Relaxed structures: In3GaP2As2

A uniaxial stress strained In3GaP2As2 along [010]. Positive strain is tensile. Indices refer to the conventional cell of the ordered crystal (Cm). On the hexagonal axes of the simpler crystal in which Ga and In aren't told apart, [010] is of the type <11-20>. The atoms and the rest of the lattice relaxed, so that the only stress is the imposed one.

In3GaP2As2 (Cm), relaxed in r2SCAN (VASP):
{"group": "Cm", "cell": {"a": 13.806, "b": 4.165, "c": 7.232, "beta": 99.93}, "sites": [["As", "2a", 0.0007, 0, 0.9847], ["As", "2a", 0.006, 0.5, 0.5171], ["Ga", "2a", 0.066, 0, 0.6893], ["In", "2a", 0.0657, 0.5, 0.1891], ["In", "2a", 0.3067, 0.5, 0.9309], ["In", "2a", 0.3117, 0, 0.4417], ["P", "2a", 0.2401, 0, 0.7461], ["P", "2a", 0.2531, 0.5, 0.2511]]}

In3GaP2As2 (Cm), relaxed in PBEsol (VASP):
{"group": "Cm", "cell": {"a": 13.76, "b": 4.152, "c": 7.206, "beta": 99.95}, "sites": [["As", "2a", 0.0007, 0, 0.9847], ["As", "2a", 0.0059, 0.5, 0.5171], ["Ga", "2a", 0.0662, 0, 0.689], ["In", "2a", 0.0657, 0.5, 0.1893], ["In", "2a", 0.3067, 0.5, 0.931], ["In", "2a", 0.3115, 0, 0.4416], ["P", "2a", 0.2403, 0, 0.7462], ["P", "2a", 0.2531, 0.5, 0.2511]]}

In3GaP2As2 (Cm), -1% uniaxial strain along [010], relaxed in r2SCAN (VASP):
{"group": "Cm", "cell": {"a": 13.82, "b": 4.123, "c": 7.257, "beta": 99.69}, "sites": [["As", "2a", 0.0005, 0, 0.984], ["As", "2a", 0.0058, 0.5, 0.5165], ["Ga", "2a", 0.0661, 0, 0.6896], ["In", "2a", 0.0659, 0.5, 0.1897], ["In", "2a", 0.307, 0.5, 0.9316], ["In", "2a", 0.3118, 0, 0.4425], ["P", "2a", 0.2399, 0, 0.7456], ["P", "2a", 0.2529, 0.5, 0.2505]]}

In3GaP2As2 (Cm), -1% uniaxial strain along [010], relaxed in PBEsol (VASP):
{"group": "Cm", "cell": {"a": 13.775, "b": 4.111, "c": 7.231, "beta": 99.71}, "sites": [["As", "2a", 0.0005, 0, 0.984], ["As", "2a", 0.0057, 0.5, 0.5164], ["Ga", "2a", 0.0663, 0, 0.6893], ["In", "2a", 0.0659, 0.5, 0.1899], ["In", "2a", 0.3069, 0.5, 0.9317], ["In", "2a", 0.3117, 0, 0.4425], ["P", "2a", 0.2401, 0, 0.7457], ["P", "2a", 0.2529, 0.5, 0.2505]]}

In3GaP2As2 (Cm), -0.5% uniaxial strain along [010], relaxed in r2SCAN (VASP):
{"group": "Cm", "cell": {"a": 13.813, "b": 4.144, "c": 7.244, "beta": 99.81}, "sites": [["As", "2a", 0.0006, 0, 0.9843], ["As", "2a", 0.0059, 0.5, 0.5169], ["Ga", "2a", 0.0661, 0, 0.6895], ["In", "2a", 0.0658, 0.5, 0.1895], ["In", "2a", 0.3068, 0.5, 0.9312], ["In", "2a", 0.3118, 0, 0.4421], ["P", "2a", 0.24, 0, 0.7458], ["P", "2a", 0.253, 0.5, 0.2508]]}

In3GaP2As2 (Cm), -0.5% uniaxial strain along [010], relaxed in PBEsol (VASP):
{"group": "Cm", "cell": {"a": 13.767, "b": 4.132, "c": 7.219, "beta": 99.83}, "sites": [["As", "2a", 0.0006, 0, 0.9844], ["As", "2a", 0.0058, 0.5, 0.5167], ["Ga", "2a", 0.0662, 0, 0.6892], ["In", "2a", 0.0658, 0.5, 0.1895], ["In", "2a", 0.3068, 0.5, 0.9313], ["In", "2a", 0.3116, 0, 0.442], ["P", "2a", 0.2402, 0, 0.746], ["P", "2a", 0.253, 0.5, 0.2508]]}

In3GaP2As2 (Cm), +0.5% uniaxial strain along [010], relaxed in r2SCAN (VASP):
{"group": "Cm", "cell": {"a": 13.799, "b": 4.186, "c": 7.219, "beta": 100.05}, "sites": [["As", "2a", 0.0008, 0, 0.9849], ["As", "2a", 0.0061, 0.5, 0.5174], ["Ga", "2a", 0.066, 0, 0.6891], ["In", "2a", 0.0656, 0.5, 0.1888], ["In", "2a", 0.3066, 0.5, 0.9306], ["In", "2a", 0.3116, 0, 0.4414], ["P", "2a", 0.2402, 0, 0.7464], ["P", "2a", 0.2532, 0.5, 0.2514]]}

In3GaP2As2 (Cm), +0.5% uniaxial strain along [010], relaxed in PBEsol (VASP):
{"group": "Cm", "cell": {"a": 13.753, "b": 4.173, "c": 7.193, "beta": 100.07}, "sites": [["As", "2a", 0.0007, 0, 0.985], ["As", "2a", 0.006, 0.5, 0.5174], ["Ga", "2a", 0.0661, 0, 0.6889], ["In", "2a", 0.0656, 0.5, 0.189], ["In", "2a", 0.3065, 0.5, 0.9306], ["In", "2a", 0.3114, 0, 0.4412], ["P", "2a", 0.2404, 0, 0.7465], ["P", "2a", 0.2531, 0.5, 0.2514]]}

In3GaP2As2 (Cm), +1% uniaxial strain along [010], relaxed in r2SCAN (VASP):
{"group": "Cm", "cell": {"a": 13.793, "b": 4.207, "c": 7.206, "beta": 100.18}, "sites": [["As", "2a", 0.4938, 0, 0.4823], ["As", "2a", 0.4991, 0.5, 0.0148], ["Ga", "2a", 0.4341, 0.5, 0.3111], ["In", "2a", 0.1885, 0.5, 0.559], ["In", "2a", 0.1936, 0, 0.0697], ["In", "2a", 0.4345, 0, 0.8115], ["P", "2a", 0.2467, 0, 0.7482], ["P", "2a", 0.2597, 0.5, 0.2534]]}

In3GaP2As2 (Cm), +1% uniaxial strain along [010], relaxed in PBEsol (VASP):
{"group": "Cm", "cell": {"a": 13.746, "b": 4.194, "c": 7.18, "beta": 100.2}, "sites": [["As", "2a", 0.4939, 0, 0.4822], ["As", "2a", 0.4992, 0.5, 0.0146], ["Ga", "2a", 0.4339, 0.5, 0.3113], ["In", "2a", 0.1886, 0.5, 0.5592], ["In", "2a", 0.1936, 0, 0.0698], ["In", "2a", 0.4346, 0, 0.8113], ["P", "2a", 0.2468, 0, 0.7483], ["P", "2a", 0.2595, 0.5, 0.2533]]}

In3GaP2As2 (Cm), +1% uniaxial strain along [010], other dimensions held, relaxed in r2SCAN (VASP):
{"group": "Cm", "cell": {"a": 13.806, "b": 4.207, "c": 7.232, "beta": 99.93}, "sites": [["As", "2a", 0.0009, 0, 0.9854], ["As", "2a", 0.0062, 0.5, 0.5177], ["Ga", "2a", 0.0659, 0, 0.6891], ["In", "2a", 0.0655, 0.5, 0.1886], ["In", "2a", 0.3064, 0.5, 0.9302], ["In", "2a", 0.3115, 0, 0.4409], ["P", "2a", 0.2403, 0, 0.7465], ["P", "2a", 0.2533, 0.5, 0.2516]]}

In3GaP2As2 (Cm), +1% uniaxial strain along [010], other dimensions held, relaxed in PBEsol (VASP):
{"group": "Cm", "cell": {"a": 13.76, "b": 4.194, "c": 7.206, "beta": 99.95}, "sites": [["As", "2a", 0.0008, 0, 0.9855], ["As", "2a", 0.0061, 0.5, 0.5177], ["Ga", "2a", 0.0661, 0, 0.6888], ["In", "2a", 0.0655, 0.5, 0.1887], ["In", "2a", 0.3064, 0.5, 0.9303], ["In", "2a", 0.3114, 0, 0.4407], ["P", "2a", 0.2406, 0, 0.7467], ["P", "2a", 0.2532, 0.5, 0.2516]]}
